Relaxed structures: Ag4Al

The amount of In in Ag4Al was varied, by putting it in place of one Ag atom (next to 9 Ag and 3 Al) in cells of 35, 20 and 5 atoms. In each cell the atoms and the lattice relaxed.

In substituting for Ag (next to 9 Ag and 3 Al) in Ag4Al (R-3m), 3.57% In, relaxed in r2SCAN (VASP):
{"group": "R3", "cell": {"a": 7.732, "c": 34.646}, "sites": [["Ag", "3a", 0, 0, 0.3437], ["Ag", "3a", 0, 0, 0.7465], ["Ag", "3a", 0, 0, 0.942], ["Ag", "9b", 0.0466, 0.2364, 0.2058], ["Ag", "9b", 0.0473, 0.2376, 0.4125], ["Ag", "9b", 0.0486, 0.2428, 0.6098], ["Ag", "9b", 0.0495, 0.2386, 0.0107], ["Ag", "9b", 0.1427, 0.7116, 0.5393], ["Ag", "9b", 0.1432, 0.7143, 0.3442], ["Ag", "9b", 0.1434, 0.7142, 0.9418], ["Ag", "9b", 0.1443, 0.7165, 0.7458], ["Al", "3a", 0, 0, 0.1423], ["Al", "9b", 0.0459, 0.2381, 0.8092], ["Al", "9b", 0.1404, 0.7146, 0.1414], ["In", "3a", 0, 0, 0.5438]]}

In substituting for Ag (next to 9 Ag and 3 Al) in Ag4Al (R-3m), 3.57% In, relaxed in PBEsol (VASP):
{"group": "R3", "cell": {"a": 7.665, "c": 34.216}, "sites": [["Ag", "3a", 0, 0, 0.3435], ["Ag", "3a", 0, 0, 0.7462], ["Ag", "3a", 0, 0, 0.9421], ["Ag", "9b", 0.0464, 0.2365, 0.2062], ["Ag", "9b", 0.0473, 0.2375, 0.412], ["Ag", "9b", 0.0488, 0.2433, 0.6101], ["Ag", "9b", 0.05, 0.2385, 0.0106], ["Ag", "9b", 0.1425, 0.7116, 0.5396], ["Ag", "9b", 0.1429, 0.7137, 0.942], ["Ag", "9b", 0.1434, 0.7144, 0.344], ["Ag", "9b", 0.1445, 0.7169, 0.7455], ["Al", "3a", 0, 0, 0.1424], ["Al", "9b", 0.0455, 0.238, 0.8092], ["Al", "9b", 0.1405, 0.7148, 0.1413], ["In", "3a", 0, 0, 0.5445]]}

In substituting for Ag (next to 9 Ag and 3 Al) in Ag4Al (R-3m), 6.25% In, relaxed in r2SCAN (VASP):
{"group": "R3m", "cell": {"a": 5.83, "c": 35.126}, "sites": [["Ag", "3a", 0, 0, 0.2981], ["Ag", "3a", 0, 0, 0.7007], ["Ag", "3a", 0, 0, 0.8981], ["Ag", "9b", 0.0006, 0.5003, 0.2989], ["Ag", "9b", 0.1667, 0.3334, 0.4373], ["Ag", "9b", 0.1672, 0.3344, 0.2307], ["Ag", "9b", 0.1692, 0.3384, 0.0326], ["Al", "3a", 0, 0, 0.5008], ["Al", "9b", 0.0016, 0.5008, 0.5019], ["In", "3a", 0, 0, 0.0983]]}

In substituting for Ag (next to 9 Ag and 3 Al) in Ag4Al (R-3m), 6.25% In, relaxed in PBEsol (VASP):
{"group": "R3m", "cell": {"a": 5.784, "c": 34.65}, "sites": [["Ag", "3a", 0, 0, 0.2981], ["Ag", "3a", 0, 0, 0.7007], ["Ag", "3a", 0, 0, 0.8985], ["Ag", "9b", 0.0009, 0.5005, 0.2992], ["Ag", "9b", 0.1668, 0.3335, 0.4369], ["Ag", "9b", 0.1674, 0.3347, 0.231], ["Ag", "9b", 0.1694, 0.3388, 0.0324], ["Al", "3a", 0, 0, 0.5006], ["Al", "9b", 0.0019, 0.501, 0.502], ["In", "3a", 0, 0, 0.0977]]}

In substituting for Ag (next to 9 Ag and 3 Al) in Ag4Al (R-3m), 25% In, relaxed in r2SCAN (VASP):
5
Lattice="-3.0411 0 0 1.5205 -2.6336 0 1.5205 0.8779 11.5092" pbc="T T T"
Al 0 0 0.176
Ag -1.521 -0.878 2.253
Ag 0 -1.756 4.544
Ag 0 0 6.816
In 1.521 -0.878 9.228

In substituting for Ag (next to 9 Ag and 3 Al) in Ag4Al (R-3m), 25% In, relaxed in PBEsol (VASP):
5
Lattice="-3.0159 0 0 1.5079 -2.6118 0 1.5079 0.8706 11.3846" pbc="T T T"
Al 0 0 0.182
Ag -1.508 -0.871 2.243
Ag 0 -1.741 4.499
Ag 0 0 6.738
In 1.508 -0.871 9.107
